TiRh4 (I4/mmm)

TiRh4 was built from CrRh4 (I4/mmm) by replacing Cr by Ti.

Our DFT code relaxed the cell in r2SCAN, with our DFT code's soft PAW datasets, plane waves to 500 eV, Gaussian smearing of 0.1 eV. A copy was also relaxed with the hybrid HSE06 (our DFT code), PBEsol (our DFT code) and the machine-learned potential MACE-MPA-0.

Computing times, on virtual CPUs of a shared AMD EPYC server
Method | k-points | One run
r2SCAN (our DFT code) | 14×14×14 | 1.7 min on 1 CPU
r2SCAN (VASP) | 14×14×14 | not given
PBEsol (our DFT code) | 14×14×14 | 56 s on 1 CPU
MS-B86bl (VASP) | 14×14×14 | not given
LAK (VASP) | 14×14×14 | not given
HSE06 (our DFT code) | 11×11×11 | 46 s on 12 CPUs
MACE-MPA-0 | n/a | under 1 s on 1 CPU
One run is the wall time to compute the 5-atom cell from scratch, at fixed geometry with those k-points, plus any analysis of its bands, orbitals and charges, which differs between methods.

A machine-learned potential finds that this structure, once disturbed, distorts and gains at least 8 meV per atom. HSE06 tends to make a metal's bands too wide and its moments too large, so a GGA is often nearer to measurement. The density of states is a broadened average over interpolated bands, and can be 20% or more from the value at the Fermi level itself.

Formation energy (eV/atom): r2SCAN gives −0.293, HSE06 gives −0.354, PBEsol gives −0.267, MACE-MPA-0 gives −0.279
Volume per atom (Å³): r2SCAN gives 14.12, HSE06 gives 13.97, PBEsol gives 13.85, MACE-MPA-0 gives 14.37
Bulk modulus (GPa): PBEsol gives 254, MACE-MPA-0 gives 215
Density of states at E_F (states/eV per atom): r2SCAN gives 1.16, HSE06 gives 0.73, PBEsol gives 1.24
Shear modulus (GPa): PBEsol gives 92, MACE-MPA-0 gives 81
Debye temperature from elasticity (K): PBEsol gives 403, MACE-MPA-0 gives 378
Highest phonon at Γ (cm⁻¹): r2SCAN gives 232, HSE06 gives 258, PBEsol gives 240, MACE-MPA-0 gives 186

It has no band gap in r2SCAN, and the states at the Fermi level are mainly Rh d. It has none in HSE06 either.

At 0 K, r2SCAN finds no imaginary vibration at the zone centre.

The crystal is tetragonal (I4/mmm). Its primitive cell in POSCAR format:
TiRh4
1.0
0 -2.7516 0
-2.7516 0 0
1.3758 -1.3758 -9.3224
Ti Rh
1 4
Direct
0 0 0
0.2018 0.7982 0.5965
0.7982 0.2018 0.4035
0.4027 0.5973 0.1945
0.5973 0.4027 0.8055